Computed properties of C6H9InF3NO (P21/c)

C6H9InF3NO was modelled from C6H9BF3NO (P21/c) by replacing B by In.

We optimised the atoms and lattice with plane-wave r2SCAN+D3(BJ) in our DFT code, keeping the symmetry. For comparison we relaxed it with the hybrid HSE06+D3(BJ) (our DFT code).

Computing times, on virtual CPUs of a shared AMD EPYC server
Method | k-points | One run
r2SCAN+D3(BJ) (our DFT code) | 3×3×2 | 2.2 min on 2 CPUs
r2SCAN+D4 (VASP) | 3×3×2 | not given
RS-DDH (VASP) | 2×2×1 | not given
HSE06+D3(BJ) (our DFT code) | 2×2×2 | 86 s on 4 CPUs
One run is the wall time to compute the 84-atom cell from scratch, at fixed geometry with those k-points, plus any analysis of its bands, orbitals and charges, which differs between methods. One run of RS-DDH (VASP) leaves out the run for its permittivity. Semilocal runs correct the energies, forces and stresses of HSE06+D3(BJ) (our DFT code) for a coarse k-mesh, and a single run's time leaves them out.

An atom moved by 1.7 Å as the cell relaxed, so its bonds may not be those that it was built with. The cell's proportions changed by 28% as it relaxed. The formation energy's elemental references include diamond-cubic C. HSE06+D3(BJ) (our DFT code): In tests on layered crystals, this functional made a layer's own lattice about 1% too small, and put the layers about 3% too close. The HSE06+D3(BJ) k-mesh is coarse, which can put its gap about 0.05 eV off.

data_C6H9InF3NO
_symmetry_space_group_name_H-M 'P21/c'
_symmetry_Int_Tables_number 14
_cell_length_a 7.89
_cell_length_b 8.703
_cell_length_c 12.28
_cell_angle_alpha 90
_cell_angle_beta 91.82
_cell_angle_gamma 90
loop_
_atom_site_label
_atom_site_fract_x
_atom_site_fract_y
_atom_site_fract_z
H1 0.5579 0.1791 0.1369
H2 0.4509 0.0751 0.2831
H3 0.2284 0.2487 0.3543
H4 0.8588 0.4782 0.0381
H5 0.7808 0.3954 0.1596
H6 0.8981 0.2838 0.0698
H7 0.296 0.5439 0.1209
H8 0.1101 0.3663 0.2071
H9 0.0742 0.5391 0.2357
In1 0.186 0.0525 0.0745
C1 0.376 0.1958 0.0011
C2 0.528 0.2282 0.0576
C3 0.4675 0.1377 0.359
C4 0.6462 0.3289 0.0152
C5 0.3458 0.2327 0.4004
C6 0.8051 0.3755 0.0738
N1 0.3882 0.6103 0.0836
O1 0.1573 0.4695 0.2052
F1 0.0649 0.1635 0.1976
F2 0.6736 0.4215 0.32
F3 0.0101 0.8763 0.053

Property | Method and value
Band gap (eV) | r2SCAN+D3(BJ) gives 4.08, HSE06+D3(BJ) gives 4.98
Formation energy (eV/atom) | r2SCAN+D3(BJ) gives −0.697, HSE06+D3(BJ) gives −0.658
Volume per atom (Å³) | r2SCAN+D3(BJ) gives 10.03, HSE06+D3(BJ) gives 10.31

In r2SCAN+D3(BJ) the gap is nearly direct; the valence edge is mainly C p; the conduction edge is mainly C p and N p. The hybrid RS-DDH in the program VASP disagrees on the band gap, giving 6.65 eV.

At 0 K, r2SCAN+D3(BJ) finds it unstable against strain.